Relaxed structures: NiTiO3

In NiTiO3, one Ti atom in 8 was replaced by P, La or Er. All runs used one cell of 40 atoms, in which the atoms and the lattice relaxed.

P substituting for Ti in NiTiO3 (R-3), 1 in 8, spin-polarized, not the ground state, relaxed in r2SCAN:
{"group": "R3", "cell": {"a": 9.98, "c": 13.709}, "sites": [["Ni", "3a", 0, 0, 0.1511], ["Ni", "3a", 0, 0, 0.8535], ["Ni", "9b", 0.1674, 0.8321, 0.4805], ["Ni", "9b", 0.1679, 0.3398, 0.1847], ["O", "9b", 0.004, 0.1422, 0.7395], ["O", "9b", 0.0058, 0.6558, 0.7481], ["O", "9b", 0.0071, 0.1838, 0.0811], ["O", "9b", 0.0098, 0.8587, 0.5947], ["O", "9b", 0.02, 0.3431, 0.5838], ["O", "9b", 0.1559, 0.6793, 0.5857], ["O", "9b", 0.1565, 0.1531, 0.2529], ["O", "9b", 0.1707, 0.4898, 0.0792], ["P", "3a", 0, 0, 0.6534], ["Ti", "3a", 0, 0, 0.3554], ["Ti", "9b", 0.165, 0.8302, 0.6871], ["Ti", "9b", 0.1672, 0.3366, 0.9782]]}

P substituting for Ti in NiTiO3 (R-3), 1 in 8, spin-polarized, not the ground state, relaxed in PBEsol:
{"group": "R3", "cell": {"a": 9.942, "c": 13.552}, "sites": [["Ni", "3a", 0, 0, 0.1524], ["Ni", "3a", 0, 0, 0.8538], ["Ni", "9b", 0.1668, 0.8316, 0.4816], ["Ni", "9b", 0.1677, 0.3393, 0.1832], ["O", "9b", 0.0039, 0.1423, 0.74], ["O", "9b", 0.0047, 0.6553, 0.749], ["O", "9b", 0.0078, 0.1829, 0.082], ["O", "9b", 0.009, 0.8569, 0.5941], ["O", "9b", 0.0192, 0.3418, 0.583], ["O", "9b", 0.1563, 0.1539, 0.2522], ["O", "9b", 0.1574, 0.6791, 0.5852], ["O", "9b", 0.1692, 0.4898, 0.0796], ["P", "3a", 0, 0, 0.6539], ["Ti", "3a", 0, 0, 0.3551], ["Ti", "9b", 0.165, 0.8299, 0.6867], ["Ti", "9b", 0.1667, 0.3363, 0.9784]]}

P substituting for Ti in NiTiO3 (R-3), 1 in 8, spin-polarized, not the ground state, relaxed in r2SCAN+rVV10:
{"group": "R3", "cell": {"a": 9.96, "c": 13.646}, "sites": [["Ni", "3a", 0, 0, 0.1511], ["Ni", "3a", 0, 0, 0.8538], ["Ni", "9b", 0.1674, 0.8322, 0.4804], ["Ni", "9b", 0.1681, 0.3398, 0.1849], ["O", "9b", 0.0035, 0.1421, 0.7395], ["O", "9b", 0.0056, 0.6558, 0.7483], ["O", "9b", 0.0074, 0.1837, 0.0813], ["O", "9b", 0.01, 0.8586, 0.5942], ["O", "9b", 0.0198, 0.3429, 0.5837], ["O", "9b", 0.1563, 0.6795, 0.5855], ["O", "9b", 0.1564, 0.1534, 0.2528], ["O", "9b", 0.1705, 0.4897, 0.0793], ["P", "3a", 0, 0, 0.6532], ["Ti", "3a", 0, 0, 0.3554], ["Ti", "9b", 0.1653, 0.8304, 0.6872], ["Ti", "9b", 0.1673, 0.3365, 0.9782]]}

La substituting for Ti in NiTiO3 (R-3), 1 in 8, spin-polarized, not the ground state, relaxed in r2SCAN:
{"group": "R3", "cell": {"a": 10.224, "c": 13.631}, "sites": [["La", "3a", 0, 0, 0.5951], ["Ni", "3a", 0, 0, 0.1504], ["Ni", "3a", 0, 0, 0.8381], ["Ni", "9b", 0.0117, 0.5078, 0.8509], ["Ni", "9b", 0.1683, 0.8255, 0.4846], ["O", "9b", 0.0022, 0.8361, 0.9159], ["O", "9b", 0.0079, 0.1641, 0.7472], ["O", "9b", 0.011, 0.6908, 0.082], ["O", "9b", 0.0118, 0.183, 0.0816], ["O", "9b", 0.0172, 0.3388, 0.5889], ["O", "9b", 0.0211, 0.7946, 0.5859], ["O", "9b", 0.1583, 0.1428, 0.2553], ["O", "9b", 0.1682, 0.0138, 0.4249], ["Ti", "3a", 0, 0, 0.3554], ["Ti", "9b", 0.0001, 0.4992, 0.3597], ["Ti", "9b", 0.0081, 0.505, 0.6435]]}

La substituting for Ti in NiTiO3 (R-3), 1 in 8, spin-polarized, not the ground state, relaxed in PBEsol:
{"group": "R3", "cell": {"a": 10.169, "c": 13.47}, "sites": [["La", "3a", 0, 0, 0.5934], ["Ni", "3a", 0, 0, 0.1512], ["Ni", "3a", 0, 0, 0.8365], ["Ni", "9b", 0.0106, 0.5063, 0.85], ["Ni", "9b", 0.1683, 0.8251, 0.4859], ["O", "9b", 0.0014, 0.8365, 0.9148], ["O", "9b", 0.0058, 0.1626, 0.7472], ["O", "9b", 0.0116, 0.6546, 0.7499], ["O", "9b", 0.012, 0.1815, 0.0825], ["O", "9b", 0.0165, 0.3379, 0.5881], ["O", "9b", 0.0189, 0.7922, 0.5863], ["O", "9b", 0.1577, 0.1444, 0.2544], ["O", "9b", 0.1685, 0.0127, 0.4255], ["Ti", "3a", 0, 0, 0.3539], ["Ti", "9b", 0.0005, 0.4988, 0.3595], ["Ti", "9b", 0.008, 0.5059, 0.6441]]}

La substituting for Ti in NiTiO3 (R-3), 1 in 8, spin-polarized, not the ground state, relaxed in r2SCAN+rVV10:
{"group": "R3", "cell": {"a": 10.2, "c": 13.57}, "sites": [["La", "3a", 0, 0, 0.5946], ["Ni", "3a", 0, 0, 0.1499], ["Ni", "3a", 0, 0, 0.838], ["Ni", "9b", 0.0117, 0.5073, 0.8512], ["Ni", "9b", 0.1681, 0.8254, 0.4844], ["O", "9b", 0.0018, 0.836, 0.916], ["O", "9b", 0.0076, 0.1636, 0.7471], ["O", "9b", 0.0114, 0.6908, 0.0824], ["O", "9b", 0.0118, 0.1827, 0.0817], ["O", "9b", 0.0171, 0.3385, 0.5887], ["O", "9b", 0.0203, 0.7939, 0.5863], ["O", "9b", 0.1582, 0.1429, 0.2551], ["O", "9b", 0.1685, 0.0137, 0.4247], ["Ti", "3a", 0, 0, 0.3549], ["Ti", "9b", 0.0002, 0.4996, 0.3597], ["Ti", "9b", 0.0079, 0.5047, 0.6436]]}
